Relaxed structures from a DFT study of Ge on Ca's site in CaF2 (Fm-3m)

They can include metastable forms and reference structures, such as a clean host or a free molecule. Learned potentials proposed many of the starting structures, and made any amorphous part.

A periodic cell (Ca38F78Ge, charge +2), relaxed in r2SCAN:
117
Lattice="-8.1575 5.4383 8.1575 -8.1575 -8.1575 5.4383 8.1575 5.4383 8.1575" pbc="T T T"
Ca -2.773 -0.026 2.768
F -1.347 1.367 3.886
F -1.367 -1.377 3.952
F -4.072 -4.082 4.103
F -4.079 -1.385 4.069
F -4.067 1.339 4.065
F 1.373 1.382 4.159
Ca -5.434 -0.047 5.423
Ca 0.018 -0.003 5.402
Ca -2.691 2.716 5.395
Ca -2.714 -2.732 5.457
Ca 2.737 2.748 5.465
Ca -5.389 -5.369 5.554
F -1.336 -1.367 6.725
F -1.343 1.357 6.703
F -4.045 -4.053 6.843
F -6.784 -3.955 6.798
F -4.069 -1.357 6.78
F -6.815 -1.317 6.801
F -6.762 1.335 6.762
F -4.051 1.354 6.756
F 1.362 1.35 6.812
F -4.191 4.057 6.773
F -1.401 4.077 6.789
F 1.385 4.09 6.809
F 4.193 4.063 6.808
F -6.607 -6.559 6.992
F -7.154 3.827 7.142
Ca -2.702 0.002 8.1
Ca -5.35 2.615 8.14
Ca 0 2.727 8.128
Ca -8.044 -5.356 8.205
Ca -5.436 -2.666 8.169
Ca -8.169 0.017 8.165
Ge -8.161 5.034 8.164
Ca -2.747 5.431 8.166
Ca 2.752 5.424 8.154
F -9.177 3.838 9.2
F -1.36 -1.362 9.406
F -6.915 4.561 9.397
F -9.491 -4.067 9.514
F -6.766 -4.022 9.547
F -4.07 -4.039 9.525
F -9.532 -1.362 9.519
F -6.821 -1.284 9.521
F -4.095 -1.301 9.494
F -4.075 1.351 9.501
F -1.401 1.391 9.458
F 1.327 1.355 9.508
F -6.811 1.509 9.523
F 4.193 4.037 9.53
F -4.194 4.081 9.513
F -1.385 4.082 9.491
F 1.404 4.056 9.511
F -9.561 1.324 9.578
Ca -2.772 -2.611 10.819
Ca -0.114 0.07 10.808
Ca 0.013 5.392 10.846
Ca -8.165 -2.695 10.894
Ca -10.911 -0.041 10.912
Ca -5.463 0.011 10.88
Ca 2.698 2.66 10.89
Ca -2.743 2.768 10.86
Ca -5.379 5.55 10.942
Ca -8.169 2.602 10.991
F -1.55 -1.117 12.034
F -4.166 -1.35 12.23
F 1.353 1.152 12.233
F -4.113 1.4 12.2
F -1.375 1.476 12.208
F 1.363 3.994 12.231
F -6.791 4.065 12.151
F -1.357 4.109 12.235
F 1.385 6.745 12.197
F -1.342 6.768 12.226
F -12.425 -1.364 12.251
F -9.587 -1.375 12.255
F -6.833 -1.365 12.253
F -9.525 1.32 12.294
F -6.804 1.333 12.283
F -4.078 4.117 12.252
F -4.045 6.848 12.284
Ca -2.764 0.069 13.483
Ca 0.022 8.03 13.501
Ca -8.152 -0.037 13.644
Ca -5.438 2.734 13.604
Ca -0.006 2.711 13.592
Ca -2.717 5.428 13.6
F -0.939 -1.894 14.531
F -3.895 -1.36 14.942
F -1.353 1.191 14.944
F -4.078 1.363 14.925
F -9.478 -1.376 14.969
F -6.714 -1.383 14.953
F -12.143 -1.348 14.972
F -9.494 1.36 15.014
F -6.785 1.35 15.013
F -6.81 4.066 14.971
F -4.079 4.072 14.97
F -1.351 4.074 14.958
F -4.093 6.763 14.974
F -1.355 6.916 14.967
F -1.256 9.994 15.098
Ca -10.847 0.016 16.35
Ca -5.398 -0.018 16.291
Ca -8.15 2.704 16.339
Ca -2.695 2.7 16.29
Ca -5.471 5.417 16.322
Ca -2.806 8.036 16.334
F -4.054 1.344 17.649
F -4.079 4.044 17.667
F -4.117 6.749 17.698
F -9.498 1.35 17.803
F -6.762 1.316 17.792
F -6.807 4.066 17.833
Ca -5.371 2.697 18.966
F -7.223 3.53 20.812

A periodic cell (Ca38F78Ge), relaxed in r2SCAN:
117
Lattice="-8.1575 5.4383 8.1575 -8.1575 -8.1575 5.4383 8.1575 5.4383 8.1575" pbc="T T T"
F -1.36 -1.36 1.358
Ca -2.721 0 2.722
F -4.079 -4.08 4.079
F -4.079 -1.361 4.08
F -1.358 -1.36 4.078
F -4.079 1.36 4.08
F -1.358 1.36 4.078
F 1.36 1.359 4.081
Ca -5.44 -5.44 5.439
Ca -2.718 -2.72 5.438
Ca -5.438 0 5.439
Ca 0 0 5.439
Ca -2.718 2.719 5.438
Ca 2.72 2.719 5.439
F -6.789 -6.788 6.808
F -6.797 -4.076 6.797
F -4.079 -4.08 6.797
F -6.797 -1.36 6.798
F -4.078 -1.36 6.798
F -1.359 -1.36 6.798
F -6.797 1.357 6.798
F -4.079 1.36 6.798
F -1.359 1.36 6.798
F 1.36 1.359 6.798
F -6.787 4.068 6.785
F -4.076 4.078 6.798
F -1.358 4.079 6.798
F 1.361 4.079 6.798
F 4.079 4.078 6.798
Ca -8.154 -5.437 8.158
Ca -5.438 -2.719 8.157
Ca -8.158 -0.001 8.157
Ca -2.719 0 8.158
Ca -5.44 2.721 8.158
Ca 0.001 2.719 8.158
Ca -2.717 5.438 8.158
Ca 2.72 5.438 8.158
F -9.516 -4.079 9.517
F -6.796 -4.078 9.517
F -4.079 -4.08 9.516
F -9.516 -1.36 9.517
F -6.797 -1.36 9.517
F -4.079 -1.359 9.516
F -1.359 -1.36 9.518
F -9.516 1.36 9.517
F -6.797 1.356 9.517
F -4.078 1.36 9.517
F -1.358 1.359 9.517
F 1.361 1.36 9.517
F -6.786 4.066 9.53
F -4.076 4.079 9.517
F -1.358 4.078 9.517
F 1.361 4.079 9.517
F 4.079 4.078 9.517
Ca -8.156 -2.719 10.877
Ca -2.722 -2.72 10.873
Ca -10.875 0 10.877
Ca -5.437 -0.001 10.877
Ca 0.004 0 10.876
Ca -8.154 2.719 10.876
Ca -2.718 2.719 10.877
Ca 2.72 2.719 10.877
Ca -5.44 5.437 10.877
Ca 0.001 5.438 10.877
F -12.234 -1.36 12.237
F -9.516 -1.36 12.236
F -6.797 -1.36 12.236
F -4.078 -1.36 12.236
F -1.358 -1.363 12.239
F -9.516 1.36 12.236
F -6.796 1.359 12.236
F -4.079 1.361 12.235
F -1.359 1.358 12.236
F 1.36 1.361 12.236
F -6.797 4.078 12.239
F -4.078 4.079 12.236
F -1.359 4.079 12.236
F 1.36 4.079 12.236
F -4.079 6.797 12.236
F -1.359 6.798 12.236
F 1.361 6.798 12.236
Ge -0.023 -2.715 13.594
Ca -8.156 0 13.596
Ca -2.722 0.004 13.596
Ca -5.438 2.719 13.596
Ca 0 2.719 13.595
Ca -2.718 5.438 13.595
Ca 0.002 8.158 13.595
F -12.235 -1.36 14.956
F -9.516 -1.36 14.955
F -6.797 -1.36 14.955
F -4.078 -1.36 14.956
F -1.358 -1.361 14.952
F -9.517 1.359 14.955
F -6.797 1.359 14.955
F -4.079 1.361 14.956
F -1.359 1.359 14.955
F -6.797 4.079 14.956
F -4.078 4.079 14.955
F -1.359 4.079 14.955
F -4.079 6.797 14.955
F -1.359 6.798 14.955
F -1.36 9.519 14.955
Ca -10.876 0 16.315
Ca -5.437 0 16.315
Ca -8.157 2.719 16.314
Ca -2.718 2.719 16.315
Ca -5.437 5.438 16.315
Ca -2.722 8.155 16.315
F -9.517 1.359 17.674
F -6.797 1.36 17.672
F -4.077 1.359 17.674
F -6.796 4.078 17.672
F -4.078 4.078 17.674
F -4.079 6.797 17.675
Ca -5.437 2.719 19.034
F -6.791 4.087 20.384

A periodic cell (Ca38F78Ge, charge -2), relaxed in r2SCAN:
117
Lattice="-8.1575 5.4383 8.1575 -8.1575 -8.1575 5.4383 8.1575 5.4383 8.1575" pbc="T T T"
F -1.584 -1.583 1.592
Ca -2.696 0.002 2.695
F -4.006 -4.011 4.118
F -4.076 -1.339 4.081
F -4.075 1.372 4.078
F -1.348 1.361 4.142
F 1.371 1.357 4.099
F -1.33 -1.339 4.162
Ca -5.454 -5.46 5.296
Ca -2.703 -2.698 5.431
Ca -5.425 0.002 5.434
Ca -2.731 2.725 5.441
Ca 0.016 0.005 5.46
Ca 2.724 2.71 5.455
F -6.724 4.019 6.728
F -6.801 -4.068 6.809
F -4.083 -4.084 6.79
F -6.79 -1.357 6.805
F -4.071 -1.362 6.805
F -1.359 -1.356 6.824
F -6.786 1.337 6.791
F -4.064 1.341 6.805
F -1.362 1.362 6.824
F 1.371 1.357 6.809
F -4.051 4.062 6.81
F -1.346 4.07 6.799
F 1.343 4.076 6.799
F 4.028 4.093 6.799
F -6.726 -6.735 6.858
Ca -5.436 -2.745 8.141
Ca -8.155 -5.448 8.153
Ca -8.156 -0.011 8.167
Ca -2.7 -0.007 8.186
Ca -5.428 2.721 8.158
Ca -0.002 2.718 8.161
Ca -2.68 5.408 8.186
Ca 2.707 5.437 8.169
F -9.514 -4.094 9.523
F -6.792 -4.089 9.532
F -4.084 -4.088 9.514
F -9.501 -1.397 9.529
F -6.785 -1.391 9.515
F -4.09 -1.369 9.509
F -1.37 -1.371 9.514
F -9.498 1.269 9.508
F -6.787 1.301 9.506
F -4.065 1.35 9.524
F -1.347 1.345 9.538
F 1.328 1.428 9.46
F -3.993 4.062 9.529
F -1.325 4.064 9.539
F 1.338 4.094 9.527
F 3.994 4.098 9.513
F -6.604 3.942 9.639
Ca -8.154 2.743 10.844
Ca -8.156 -2.724 10.871
Ca -2.712 -2.723 10.876
Ca -10.939 -0.003 10.88
Ca -5.434 -0.004 10.873
Ca 0.145 -0.024 10.908
Ca -2.694 2.698 10.892
Ca 2.724 2.656 10.884
Ca -5.432 5.428 10.864
Ca 0.013 5.446 10.888
F -9.471 -1.365 12.234
F -6.79 -1.36 12.229
F -4.094 -1.357 12.234
F -1.412 -1.292 12.179
F -9.499 1.359 12.219
F -6.783 1.362 12.227
F -4.082 1.359 12.24
F -4.064 4.077 12.239
F -1.364 4.101 12.249
F 1.367 4.122 12.239
F -4.077 6.796 12.243
F -1.366 6.799 12.229
F 1.367 6.805 12.234
F -12.087 -1.446 12.322
F -1.363 1.378 12.252
F 1.284 1.504 12.322
F -6.79 4.091 12.274
Ca -8.158 0.005 13.568
Ca -2.708 -0.003 13.603
Ca -5.437 2.734 13.593
Ca -0.019 2.754 13.624
Ca -2.728 5.454 13.613
Ca 0 8.166 13.591
F -1.483 9.396 14.762
F -9.527 1.345 14.909
F -6.797 1.357 14.931
F -6.789 4.079 14.942
F -12.214 -1.375 14.961
F -9.501 -1.361 14.96
F -6.816 -1.341 14.955
F -4.135 -1.347 14.951
F -4.08 1.368 14.955
F -1.354 1.424 14.962
F -4.086 4.085 14.952
F -1.373 4.097 14.97
F -4.082 6.794 14.963
F -1.34 6.761 14.954
F -1.49 -1.181 15.091
Ca -10.895 -0.007 16.291
Ca -5.438 0.018 16.327
Ca -8.179 2.69 16.285
Ca -2.713 2.707 16.317
Ca -2.684 8.192 16.312
Ca -5.441 5.431 16.412
F -9.529 1.351 17.589
F -6.885 3.991 17.55
F -4.008 4.042 17.613
F -4.036 6.839 17.646
F -6.803 1.352 17.65
F -4.085 1.368 17.687
Ca -5.454 2.858 19.061
F -5.647 5.223 19.25
Ge -7.844 3.026 21.446

A periodic cell (Ca38F78Ge, charge -4), relaxed in r2SCAN:
117
Lattice="-8.1575 5.4383 8.1575 -8.1575 -8.1575 5.4383 8.1575 5.4383 8.1575" pbc="T T T"
F -2.416 -2.392 2.381
Ca -2.757 -0.113 2.575
F -4.083 -4.105 4.088
F -4.151 -1.342 4.124
F -4.07 1.356 4.073
F -1.267 -1.253 4.172
F -1.318 1.39 4.194
F 1.378 1.363 4.165
Ca -2.695 -2.678 5.325
Ca -5.462 -5.468 5.435
Ca -5.412 0.019 5.44
Ca -2.717 2.686 5.438
Ca 2.731 2.72 5.444
Ca 0.012 0.032 5.478
F -6.61 3.898 6.593
F -4.065 -4.063 6.773
F -6.794 -4.019 6.815
F -6.754 -1.362 6.791
F -4.047 -1.362 6.793
F -1.362 -1.359 6.795
F -6.775 1.294 6.781
F -4.055 1.34 6.813
F -4.006 4.076 6.798
F -1.354 4.06 6.8
F 1.281 4.067 6.787
F 3.911 4.071 6.784
F -1.366 1.35 6.86
F 1.373 1.374 6.855
F -6.609 -6.623 6.99
Ca -5.415 -2.74 8.146
Ca -8.143 -0.035 8.117
Ca -5.462 2.745 8.148
Ca -8.145 -5.457 8.157
Ca -0.009 2.706 8.187
Ca -2.698 -0.044 8.256
F -1.281 -1.479 9.414
F -9.463 1.231 9.384
F -9.525 -4.083 9.53
F -6.787 -4.081 9.527
F -4.066 -4.077 9.51
F -9.529 -1.405 9.504
F -6.815 -1.408 9.497
F -4.157 -1.379 9.468
F -6.815 1.279 9.468
F -4.096 1.38 9.495
F -1.333 1.39 9.504
F -3.986 4.081 9.512
F -1.37 4.079 9.53
F 1.237 4.064 9.54
F 3.768 4.09 9.498
F 1.32 1.322 9.561
F -6.546 3.843 9.744
Ca -5.447 0.031 10.848
Ca -10.869 0.066 10.829
Ca -8.266 2.8 10.768
Ca -8.181 -2.728 10.857
Ca -2.71 2.646 10.907
Ca 2.712 2.688 10.898
Ca -5.453 5.429 10.855
Ca -0.027 5.445 10.881
Ca -2.766 -2.604 11.016
Ca -0.111 -0.089 10.963
F -2.425 -0.319 11.199
F -12.144 -1.369 12.228
F -9.529 -1.366 12.205
F -6.921 -1.346 12.202
F -9.485 1.322 12.222
F -6.831 1.396 12.184
F -4.061 4.093 12.239
F -1.371 4.119 12.244
F 1.343 4.129 12.241
F -4.073 6.809 12.228
F -1.375 6.794 12.197
F 1.365 6.799 12.22
F -4.392 -1.363 12.253
F -4.152 1.414 12.253
F 1.365 1.443 12.293
F -1.276 1.486 12.328
F -6.792 4.12 12.307
Ca -2.752 -0.129 13.491
Ca -10.861 -2.722 13.588
Ca -5.524 -2.719 13.592
Ge -1.144 -2.718 13.576
Ca -8.169 0.011 13.551
Ca -5.456 2.735 13.563
Ca 0.016 2.749 13.623
Ca -2.72 5.464 13.604
Ca 0.01 8.173 13.583
F -1.631 9.221 14.633
F -12.164 -1.364 14.941
F -9.51 -1.345 14.933
F -6.794 1.345 14.887
F -9.531 1.369 14.867
F -4.088 1.369 14.946
F -6.787 4.078 14.947
F -4.087 4.08 14.949
F -1.298 6.7 14.893
F -6.87 -1.348 14.954
F -4.234 -1.35 14.965
F -1.331 1.435 14.976
F -1.372 4.071 14.951
F -4.075 6.792 14.956
F -1.6 -1.087 15.245
Ca -10.873 0.028 16.299
Ca -5.429 -0.002 16.299
Ca -8.147 2.685 16.261
Ca -2.721 2.69 16.293
Ca -5.455 5.423 16.335
Ca -2.762 8.291 16.413
F -9.459 1.313 17.534
F -6.771 1.36 17.574
F -6.801 4.041 17.59
F -4.067 1.345 17.672
F -4.065 4.061 17.654
F -4.158 6.743 17.653
Ca -5.454 2.724 19.043
F -6.544 4.317 20.146

A periodic cell (Ca38F78Ge, charge -3, atomic moments summing to 0.5 μB), relaxed in r2SCAN:
117
Lattice="-8.1575 5.4383 8.1575 -8.1575 -8.1575 5.4383 8.1575 5.4383 8.1575" pbc="T T T"
F -2.372 -2.372 2.356
Ca -2.74 -0.109 2.661
F -4.086 -4.104 4.085
F -4.135 -1.343 4.121
F -4.066 1.349 4.071
F 1.377 1.372 4.148
F -1.266 -1.257 4.183
F -1.335 1.376 4.153
Ca -2.694 -2.692 5.347
Ca -5.474 -5.47 5.429
Ca -5.417 0.016 5.441
Ca -2.715 2.694 5.438
Ca 2.746 2.729 5.447
Ca 0.018 0.032 5.472
F -6.689 3.951 6.65
F -4.063 -4.07 6.774
F -6.79 -4.031 6.807
F -6.753 -1.362 6.792
F -4.043 -1.362 6.789
F -1.355 -1.36 6.793
F -6.788 1.311 6.774
F -4.063 1.348 6.808
F -1.359 1.353 6.839
F 1.379 1.374 6.843
F -4.032 4.076 6.792
F -1.353 4.066 6.801
F 1.313 4.068 6.788
F 3.989 4.078 6.796
F -6.687 -6.671 6.935
Ca -5.414 -2.737 8.142
Ca -8.131 -0.033 8.125
Ca -8.143 -5.443 8.159
Ca -2.697 -0.03 8.235
Ca -5.474 2.748 8.154
Ca -0.009 2.713 8.177
F -1.267 -1.464 9.401
F -9.448 1.217 9.408
F -9.521 -4.088 9.528
F -6.783 -4.081 9.525
F -4.065 -4.072 9.511
F -9.525 -1.41 9.504
F -6.803 -1.402 9.505
F -4.137 -1.379 9.465
F -6.799 1.288 9.484
F 1.336 1.334 9.545
F -4.089 1.379 9.496
F -1.333 1.4 9.495
F -4.016 4.082 9.513
F -1.37 4.087 9.527
F 1.265 4.064 9.535
F 3.838 4.112 9.471
F -6.636 3.898 9.685
Ca -10.869 0.05 10.847
Ca -8.246 2.762 10.814
Ca -5.47 5.431 10.843
Ca -8.176 -2.727 10.86
Ca -2.742 -2.611 10.923
Ca -5.423 0.016 10.859
Ca -0.088 -0.046 10.926
Ca -2.712 2.664 10.893
Ca 2.734 2.704 10.886
Ca -0.018 5.444 10.882
F -2.376 -0.345 11.225
F -12.173 -1.367 12.23
F -9.528 -1.369 12.215
F -6.892 -1.349 12.209
F -9.491 1.319 12.244
F -6.822 1.383 12.195
F -4.063 4.098 12.233
F -1.369 4.126 12.239
F 1.352 4.118 12.235
F -4.074 6.811 12.228
F -1.365 6.805 12.208
F 1.37 6.8 12.218
F -4.319 -1.398 12.271
F -4.14 1.416 12.251
F 1.364 1.433 12.261
F -1.281 1.501 12.326
F -6.79 4.109 12.29
Ca -2.743 -0.043 13.488
Ca -10.872 -2.722 13.589
Ca -5.518 -2.72 13.593
Ge -1.064 -2.716 13.587
Ca -8.166 0.008 13.561
Ca -5.451 2.737 13.563
Ca 0.025 2.751 13.618
Ca -2.72 5.463 13.6
Ca 0.012 8.162 13.582
F -1.559 9.297 14.717
F -12.189 -1.362 14.945
F -4.165 -1.362 14.947
F -9.511 -1.348 14.941
F -6.782 1.344 14.9
F -9.522 1.362 14.899
F -4.078 1.365 14.935
F -6.784 4.079 14.948
F -4.081 4.079 14.948
F -1.335 6.737 14.928
F -6.848 -1.35 14.952
F -1.341 1.421 14.972
F -1.362 4.079 14.95
F -4.076 6.791 14.963
F -1.556 -1.141 15.177
Ca -10.876 0.023 16.303
Ca -5.411 -0.014 16.29
Ca -8.14 2.684 16.266
Ca -2.722 2.694 16.298
Ca -5.449 5.416 16.335
Ca -2.742 8.2 16.412
F -9.491 1.342 17.587
F -6.778 1.345 17.591
F -6.792 4.045 17.605
F -4.075 1.343 17.673
F -4.064 4.055 17.663
F -4.143 6.742 17.655
Ca -5.47 2.724 19.054
F -6.629 4.263 20.203

A periodic cell (Ca38F78Ge, charge -1, atomic moments summing to 0.5 μB), relaxed in r2SCAN:
117
Lattice="-8.1575 5.4383 8.1575 -8.1575 -8.1575 5.4383 8.1575 5.4383 8.1575" pbc="T T T"
Ge -0.002 -0.008 0.767
F -1.506 -1.511 1.405
Ca -2.751 0.003 2.737
F -4.062 -4.06 4.052
F -4.091 -1.358 4.086
F -1.374 -1.372 4.09
F -4.085 1.36 4.08
F -1.373 1.369 4.101
F 1.371 1.368 4.099
Ca -5.414 -5.413 5.393
Ca -2.721 -2.716 5.435
Ca -5.448 0.001 5.437
Ca -0.001 0.002 5.415
Ca -2.718 2.723 5.441
Ca 2.714 2.724 5.439
F -6.656 3.937 6.694
F -6.65 -6.659 6.845
F -4.07 -4.069 6.792
F -6.799 -4.049 6.797
F -6.795 -1.369 6.799
F -4.079 -1.362 6.795
F -1.359 -1.357 6.776
F -6.801 1.297 6.805
F -4.06 1.338 6.78
F -1.356 1.357 6.801
F 1.352 1.358 6.802
F -4.013 4.079 6.805
F -1.342 4.073 6.799
F 1.339 4.074 6.797
F 4.009 4.08 6.806
Ca -5.412 2.691 8.112
Ca -8.159 -5.418 8.173
Ca -5.434 -2.725 8.156
Ca -8.16 -0.02 8.16
Ca -2.705 -0.013 8.16
Ca -0.002 2.708 8.164
Ca -2.703 5.441 8.162
Ca 2.698 5.442 8.162
F -9.518 -4.08 9.521
F -6.801 -4.08 9.522
F -4.082 -4.08 9.517
F -9.522 -1.386 9.518
F -6.797 -1.384 9.516
F -4.081 -1.364 9.512
F -1.355 -1.365 9.47
F -9.515 1.314 9.517
F -6.804 1.317 9.517
F -4.07 1.35 9.504
F -1.362 1.359 9.519
F 1.357 1.359 9.516
F -4.042 4.083 9.519
F -1.343 4.082 9.518
F 1.339 4.083 9.52
F 4.038 4.084 9.515
F -6.66 3.935 9.556
Ca -8.159 -2.723 10.879
Ca -2.687 -2.718 10.911
Ca -10.876 -0.009 10.862
Ca -5.445 -0.008 10.861
Ca -0.002 -0.033 10.912
Ca -8.161 2.688 10.895
Ca -2.712 2.726 10.866
Ca 2.708 2.727 10.863
Ca -5.41 5.44 10.896
Ca -0.002 5.456 10.885
F -1.5 -1.217 12.136
F -12.173 -1.36 12.24
F -9.5 -1.36 12.231
F -6.819 -1.359 12.233
F -4.146 -1.358 12.236
F -6.802 1.35 12.235
F -9.521 1.351 12.238
F -4.101 1.378 12.211
F -1.362 1.428 12.239
F 1.358 1.429 12.239
F -6.788 4.064 12.248
F -4.069 4.081 12.243
F -1.361 4.106 12.233
F 1.358 4.106 12.231
F -4.075 6.8 12.239
F -1.362 6.809 12.241
F 1.359 6.809 12.242
Ca -8.16 -0.004 13.594
Ca -2.749 0.026 13.551
Ca -5.44 2.722 13.592
Ca -0.003 2.73 13.599
Ca -2.713 5.439 13.595
Ca -0.002 8.195 13.628
F -1.505 9.376 14.849
F -9.52 1.36 14.929
F -6.8 1.361 14.93
F -4.093 1.37 14.948
F -6.801 4.081 14.931
F -4.102 6.777 14.936
F -12.192 -1.358 14.956
F -9.504 -1.353 14.959
F -6.816 -1.352 14.958
F -4.129 -1.357 14.957
F -1.515 -1.215 15.003
F -1.361 1.393 14.959
F -4.084 4.076 14.956
F -1.368 4.07 14.956
F -1.361 6.736 14.965
Ca -10.87 0.007 16.319
Ca -5.449 0.007 16.319
Ca -8.159 2.722 16.302
Ca -2.729 2.712 16.313
Ca -5.456 5.425 16.319
Ca -2.75 8.13 16.269
F -9.515 1.371 17.624
F -6.806 1.37 17.623
F -6.809 4.074 17.628
F -4.08 1.356 17.677
F -4.082 4.073 17.669
F -4.092 6.789 17.663
Ca -5.475 2.719 19.068
F -6.66 4.221 20.288

A periodic cell (Ca38F78Ge, charge +1, atomic moments summing to 0.9 μB), relaxed in r2SCAN:
117
Lattice="-8.1575 5.4383 8.1575 -8.1575 -8.1575 5.4383 8.1575 5.4383 8.1575" pbc="T T T"
F -1.193 -1.176 1.183
Ca -2.722 0.039 2.723
F -1.356 -1.353 4.01
F 1.36 1.366 4
F -4.07 -4.068 4.068
F -4.071 -1.343 4.076
F -4.084 1.372 4.085
F -1.365 1.372 4.1
Ca -5.416 -5.408 5.417
Ca -2.715 -2.709 5.431
Ca -5.44 -0.004 5.437
Ca -0.002 0.007 5.429
Ca -2.726 2.726 5.448
Ca 2.706 2.723 5.428
F -6.971 -6.948 6.649
F -6.793 -4.141 6.8
F -4.081 -4.073 6.788
F -6.8 -1.359 6.798
F -4.074 -1.357 6.797
F -1.352 -1.358 6.798
F -6.792 1.425 6.798
F -4.08 1.357 6.809
F -1.363 1.359 6.804
F 1.355 1.358 6.767
F -4.16 4.08 6.798
F -1.395 4.089 6.803
F 1.347 4.084 6.792
F 4.063 4.08 6.792
F -6.97 4.231 6.947
Ca -0.001 2.724 8.147
Ca -8.198 -5.409 8.181
Ca -5.44 -2.711 8.159
Ca -8.152 0.01 8.156
Ca -2.715 -0.008 8.163
Ca -5.414 2.691 8.18
Ca 2.724 5.439 8.157
F -6.83 4.148 9.445
F -9.529 -4.055 9.525
F -6.807 -4.066 9.515
F -4.084 -4.089 9.509
F -4.071 -1.373 9.521
F -9.513 -1.317 9.518
F -6.792 -1.34 9.52
F -4.069 1.35 9.524
F -1.345 1.348 9.524
F -9.511 1.449 9.511
F -6.788 1.385 9.529
F 1.366 1.358 9.506
F -4.094 4.068 9.526
F -1.368 4.069 9.512
F 1.384 4.075 9.512
F 4.158 4.08 9.516
F -1.356 -1.364 9.584
Ca -2.723 -2.756 10.871
Ca -8.159 -2.703 10.884
Ca -10.868 0.024 10.867
Ca -5.422 -0.008 10.889
Ca 0.024 0.006 10.864
Ca -8.134 2.715 10.887
Ca -2.71 2.697 10.885
Ca 2.737 2.728 10.864
Ca -5.417 5.415 10.902
Ca -0.003 5.424 10.868
F -6.772 -1.354 12.243
F -3.996 -1.358 12.237
F -12.254 -1.346 12.227
F -9.525 -1.35 12.235
F -1.352 1.27 12.238
F 1.372 1.333 12.227
F -9.504 1.373 12.23
F -6.792 1.362 12.245
F -1.355 4.035 12.236
F -6.793 4.078 12.22
F -4.076 4.063 12.238
F 1.366 4.06 12.23
F -4.084 6.787 12.231
F -1.374 6.775 12.224
F 1.348 6.785 12.239
F -4.071 1.351 12.254
F -1.189 -1.545 12.415
Ge -16.223 -2.718 13.593
Ca -10.891 -2.718 13.595
Ca -8.159 -0.003 13.606
Ca -2.723 0.004 13.641
Ca -5.435 2.708 13.611
Ca 0.007 2.71 13.597
Ca -2.716 5.419 13.592
Ca -0.042 8.128 13.572
F -9.553 -1.369 14.949
F -9.52 1.364 14.948
F -4.077 6.798 14.935
F -1.368 9.484 14.921
F -12.32 -1.359 14.951
F -6.81 -1.364 14.958
F -4.097 -1.358 14.964
F -1.369 -1.324 14.988
F -6.802 1.363 14.989
F -4.077 1.359 14.973
F -1.359 1.381 14.959
F -6.804 4.082 14.955
F -4.08 4.079 14.957
F -1.347 4.08 14.954
F -1.36 6.78 14.951
Ca -10.884 -0.005 16.303
Ca -5.453 -0.001 16.326
Ca -8.16 2.715 16.323
Ca -2.715 2.739 16.318
Ca -5.434 5.45 16.301
Ca -2.725 8.156 16.272
F -9.524 1.349 17.654
F -4.083 1.372 17.682
F -6.791 4.082 17.695
F -4.075 4.094 17.671
F -4.072 6.807 17.658
F -6.8 1.354 17.754
Ca -5.417 2.743 19.007
F -6.832 4.009 20.464

A periodic cell (Ca19F40Ge, charge +2), relaxed in r2SCAN:
60
Lattice="-2.7192 5.4383 8.1575 8.1575 5.4383 2.7192 -8.1575 5.4383 -2.7192" pbc="T T T"
F -6.93 6.72 -1.616
F -4.27 4.06 -1.321
F -4.172 6.79 -1.298
Ca -2.792 2.757 -0.004
Ca -0.007 5.404 0.025
Ca -5.433 5.443 0.084
Ca -2.775 8.076 0.132
F 0.824 9.809 1.125
F -6.81 6.784 1.31
F -1.353 3.841 1.387
F -4.08 4.075 1.43
F 1.417 4.072 1.397
F -1.35 6.564 1.419
F 1.374 6.895 1.364
F -4.203 9.51 1.352
F -4.105 6.748 1.46
F -1.677 9.133 1.702
Ca 2.746 5.454 2.739
Ca -5.457 8.156 2.742
Ca 0.035 2.731 2.768
Ca -2.73 5.393 2.813
Ca -0.085 8.076 2.788
Ca -2.776 10.762 2.758
F 7.071 6.202 3.863
F 1.359 9.472 3.981
F -1.389 12.227 3.963
F 1.33 4.065 4.094
F 1.402 6.772 4.098
F 4.198 6.8 4.097
F -6.865 9.51 4.106
F -4.148 9.503 4.123
F -4.126 12.202 4.105
F -1.353 4.042 4.166
F -4.091 6.793 4.184
F -1.376 6.779 4.207
F -1.364 9.527 4.206
F -9.624 9.746 4.233
Ca 0.051 5.426 5.417
Ca -2.751 8.221 5.433
Ca 0.003 10.858 5.413
Ca -2.713 13.507 5.404
Ca 2.723 8.134 5.456
Ca -5.507 10.897 5.463
F 1.276 6.819 6.822
F -4.166 9.53 6.818
F 1.374 9.541 6.766
F -1.369 12.249 6.766
F 1.337 12.229 6.788
F -4.115 12.336 6.829
F -1.509 6.638 6.939
F -1.37 9.459 6.856
F -3.837 6.75 6.996
F 4.071 9.487 6.981
Ge -2.59 5.576 8.067
Ca 2.695 10.903 8.147
Ca -0.003 13.557 8.125
Ca 0.076 8.232 8.184
F 1.513 9.501 9.521
F 1.418 12.245 9.5
F 4.355 9.832 10.07
